Relaxed structures: LaPd4Se2

In LaPd4Se2, one Se atom in 8 was replaced by S, Cl or Te. All runs used one cell of 28 atoms, in which the atoms and the lattice relaxed.

LaPd4Se2 (P42/mnm), relaxed in r2SCAN:
{"group": "P4_2/mnm", "cell": {"a": 7.823, "c": 4.184}, "sites": [["La", "2a", 0, 0, 0], ["Pd", "8i", 0.0996, 0.35, 0.5], ["Se", "4f", 0.2161, 0.7839, 0.5]]}

LaPd4Se2 (P42/mnm), relaxed in PBEsol:
{"group": "P4_2/mnm", "cell": {"a": 7.735, "c": 4.13}, "sites": [["La", "2a", 0, 0, 0], ["Pd", "8i", 0.0967, 0.3475, 0.5], ["Se", "4f", 0.2173, 0.7827, 0.5]]}

LaPd4Se2 (P42/mnm), relaxed in HSE06:
{"group": "P4_2/mnm", "cell": {"a": 7.796, "c": 4.164}, "sites": [["La", "2a", 0, 0, 0], ["Pd", "8i", 0.0976, 0.3465, 0.5], ["Se", "4f", 0.2181, 0.7819, 0.5]]}

LaPd4Se2 (P42/mnm), relaxed in HISS:
{"group": "P4_2/mnm", "cell": {"a": 7.795, "c": 4.156}, "sites": [["La", "2a", 0, 0, 0], ["Pd", "8i", 0.0978, 0.3462, 0.5], ["Se", "4f", 0.218, 0.782, 0.5]]}

S substituting for Se in LaPd4Se2 (P42/mnm), 1 in 8, relaxed in r2SCAN:
{"group": "Imm2", "cell": {"a": 8.32, "b": 11.077, "c": 11.023}, "sites": [["La", "2a", 0, 0, 0.0064], ["La", "2b", 0, 0.5, 0.4971], ["La", "4c", 0.2462, 0, 0.4959], ["Pd", "4d", 0, 0.2253, 0.3759], ["Pd", "4d", 0, 0.2298, 0.6263], ["Pd", "4d", 0, 0.2779, 0.1247], ["Pd", "4d", 0, 0.2808, 0.8738], ["Pd", "8e", 0.2395, 0.1235, 0.2271], ["Pd", "8e", 0.2477, 0.1255, 0.7753], ["S", "2a", 0, 0, 0.2848], ["Se", "2a", 0, 0, 0.7157], ["Se", "2b", 0, 0.5, 0.214], ["Se", "2b", 0, 0.5, 0.7788], ["Se", "8e", 0.2494, 0.2158, 0.0001]]}

S substituting for Se in LaPd4Se2 (P42/mnm), 1 in 8, relaxed in PBEsol:
{"group": "Imm2", "cell": {"a": 8.211, "b": 10.942, "c": 10.905}, "sites": [["La", "2a", 0, 0, 0.0056], ["La", "2b", 0, 0.5, 0.4983], ["La", "4c", 0.246, 0, 0.4963], ["Pd", "4d", 0, 0.2192, 0.3756], ["Pd", "4d", 0, 0.2258, 0.6264], ["Pd", "4d", 0, 0.2798, 0.1248], ["Pd", "4d", 0, 0.2818, 0.8737], ["Pd", "8e", 0.2412, 0.1236, 0.2239], ["Pd", "8e", 0.249, 0.1257, 0.7783], ["S", "2a", 0, 0, 0.2822], ["Se", "2a", 0, 0, 0.7174], ["Se", "2b", 0, 0.5, 0.2152], ["Se", "2b", 0, 0.5, 0.779], ["Se", "8e", 0.2499, 0.217, 0]]}

S substituting for Se in LaPd4Se2 (P42/mnm), 1 in 8, relaxed in HSE06:
{"group": "Imm2", "cell": {"a": 8.275, "b": 11.058, "c": 10.973}, "sites": [["La", "2a", 0, 0, 0.9935], ["La", "2b", 0, 0.5, 0.5024], ["La", "4c", 0.2463, 0, 0.5042], ["Pd", "4d", 0, 0.2225, 0.6236], ["Pd", "4d", 0, 0.2272, 0.3745], ["Pd", "4d", 0, 0.2806, 0.8761], ["Pd", "4d", 0, 0.2829, 0.1256], ["Pd", "8e", 0.2403, 0.1227, 0.7758], ["Pd", "8e", 0.2478, 0.1245, 0.222], ["S", "2a", 0, 0, 0.7169], ["Se", "2a", 0, 0, 0.2825], ["Se", "2b", 0, 0.5, 0.2222], ["Se", "2b", 0, 0.5, 0.7839], ["Se", "8e", 0.2495, 0.2178, 0.9999]]}

Cl substituting for Se in LaPd4Se2 (P42/mnm), 1 in 8, relaxed in r2SCAN:
{"group": "Imm2", "cell": {"a": 8.443, "b": 11.127, "c": 11.062}, "sites": [["Cl", "2a", 0, 0, 0.6741], ["La", "2a", 0, 0, 0.9634], ["La", "2b", 0, 0.5, 0.5071], ["La", "4c", 0.2493, 0, 0.4954], ["Pd", "4d", 0, 0.1889, 0.3808], ["Pd", "4d", 0, 0.2378, 0.6244], ["Pd", "4d", 0, 0.2541, 0.1265], ["Pd", "4d", 0, 0.2595, 0.8724], ["Pd", "8e", 0.2127, 0.3728, 0.2949], ["Pd", "8e", 0.2393, 0.3739, 0.732], ["Se", "2a", 0, 0, 0.2502], ["Se", "2b", 0, 0.5, 0.1981], ["Se", "2b", 0, 0.5, 0.7898], ["Se", "8e", 0.2497, 0.2198, 0.0026]]}

Cl substituting for Se in LaPd4Se2 (P42/mnm), 1 in 8, relaxed in PBEsol:
{"group": "Imm2", "cell": {"a": 8.303, "b": 10.996, "c": 10.885}, "sites": [["Cl", "2a", 0, 0, 0.319], ["La", "2a", 0, 0, 0.0243], ["La", "2b", 0, 0.5, 0.496], ["La", "4c", 0.2492, 0.5, 0.0004], ["Pd", "4d", 0, 0.2005, 0.6204], ["Pd", "4d", 0, 0.2275, 0.3722], ["Pd", "4d", 0, 0.264, 0.8733], ["Pd", "4d", 0, 0.2682, 0.1255], ["Pd", "8e", 0.228, 0.3727, 0.7122], ["Pd", "8e", 0.2425, 0.3748, 0.2728], ["Se", "2a", 0, 0, 0.7396], ["Se", "2b", 0, 0.5, 0.212], ["Se", "2b", 0, 0.5, 0.7933], ["Se", "8e", 0.2493, 0.2812, 0.4981]]}

Cl substituting for Se in LaPd4Se2 (P42/mnm), 1 in 8, relaxed in HSE06:
{"group": "Imm2", "cell": {"a": 8.382, "b": 11.162, "c": 11.042}, "sites": [["Cl", "2a", 0, 0, 0.3236], ["La", "2a", 0, 0, 0.0353], ["La", "2b", 0, 0.5, 0.4915], ["La", "4c", 0.25, 0, 0.5044], ["Pd", "4d", 0, 0.1826, 0.6183], ["Pd", "4d", 0, 0.2391, 0.3771], ["Pd", "4d", 0, 0.2521, 0.8739], ["Pd", "4d", 0, 0.2653, 0.1259], ["Pd", "8e", 0.2084, 0.373, 0.7009], ["Pd", "8e", 0.2397, 0.375, 0.2715], ["Se", "2a", 0, 0, 0.7516], ["Se", "2b", 0, 0.5, 0.2115], ["Se", "2b", 0, 0.5, 0.8026], ["Se", "8e", 0.249, 0.2226, 0.9987]]}

Te substituting for Se in LaPd4Se2 (P42/mnm), 1 in 8, relaxed in r2SCAN:
{"group": "Imm2", "cell": {"a": 8.42, "b": 11.034, "c": 11.185}, "sites": [["La", "2a", 0, 0, 0.9851], ["La", "2b", 0, 0.5, 0.503], ["La", "4c", 0.244, 0.5, 0.0059], ["Pd", "4d", 0, 0.2229, 0.6248], ["Pd", "4d", 0, 0.2257, 0.375], ["Pd", "4d", 0, 0.2715, 0.8765], ["Pd", "4d", 0, 0.273, 0.1259], ["Pd", "8e", 0.2414, 0.373, 0.7241], ["Pd", "8e", 0.2495, 0.3748, 0.2754], ["Se", "2a", 0, 0, 0.7109], ["Se", "2b", 0, 0.5, 0.2204], ["Se", "2b", 0, 0.5, 0.7882], ["Se", "8e", 0.2498, 0.2841, 0.5], ["Te", "2a", 0, 0, 0.2783]]}

Te substituting for Se in LaPd4Se2 (P42/mnm), 1 in 8, relaxed in PBEsol:
{"group": "Imm2", "cell": {"a": 8.313, "b": 10.922, "c": 11.042}, "sites": [["La", "2a", 0, 0, 0.9874], ["La", "2b", 0, 0.5, 0.5024], ["La", "4c", 0.2435, 0.5, 0.0057], ["Pd", "4d", 0, 0.2203, 0.6247], ["Pd", "4d", 0, 0.2258, 0.3749], ["Pd", "4d", 0, 0.2752, 0.8761], ["Pd", "4d", 0, 0.2765, 0.126], ["Pd", "8e", 0.2422, 0.3728, 0.7209], ["Pd", "8e", 0.2499, 0.1253, 0.7778], ["Se", "2a", 0, 0, 0.7129], ["Se", "2b", 0, 0.5, 0.2218], ["Se", "2b", 0, 0.5, 0.7864], ["Se", "8e", 0.2497, 0.2172, 0], ["Te", "2a", 0, 0, 0.2799]]}

Te substituting for Se in LaPd4Se2 (P42/mnm), 1 in 8, relaxed in HSE06:
{"group": "Imm2", "cell": {"a": 8.365, "b": 10.971, "c": 11.194}, "sites": [["La", "2a", 0, 0, 0.9848], ["La", "2b", 0, 0.5, 0.5017], ["La", "4c", 0.2445, 0.5, 0.0064], ["Pd", "4d", 0, 0.2201, 0.6236], ["Pd", "4d", 0, 0.222, 0.3761], ["Pd", "4d", 0, 0.2736, 0.1255], ["Pd", "4d", 0, 0.2749, 0.8779], ["Pd", "8e", 0.2412, 0.3736, 0.7221], ["Pd", "8e", 0.2491, 0.3753, 0.2783], ["Se", "2a", 0, 0, 0.7131], ["Se", "2b", 0, 0.5, 0.2206], ["Se", "2b", 0, 0.5, 0.7852], ["Se", "8e", 0.2498, 0.2826, 0.4996], ["Te", "2a", 0, 0, 0.2757]]}

Te substituting for Se in LaPd4Se2 (P42/mnm), 1 in 8, relaxed in HISS:
{"group": "Imm2", "cell": {"a": 8.338, "b": 10.943, "c": 11.244}, "sites": [["La", "2a", 0, 0, 0.9823], ["La", "2b", 0, 0.5, 0.5], ["La", "4c", 0.245, 0.5, 0.0067], ["Pd", "4d", 0, 0.2177, 0.3766], ["Pd", "4d", 0, 0.2197, 0.6236], ["Pd", "4d", 0, 0.2695, 0.1261], ["Pd", "4d", 0, 0.2756, 0.8789], ["Pd", "8e", 0.2398, 0.3734, 0.723], ["Pd", "8e", 0.2478, 0.3754, 0.2795], ["Se", "2a", 0, 0, 0.7125], ["Se", "2b", 0, 0.5, 0.2181], ["Se", "2b", 0, 0.5, 0.7851], ["Se", "8e", 0.2494, 0.283, 0.4991], ["Te", "2a", 0, 0, 0.2717]]}
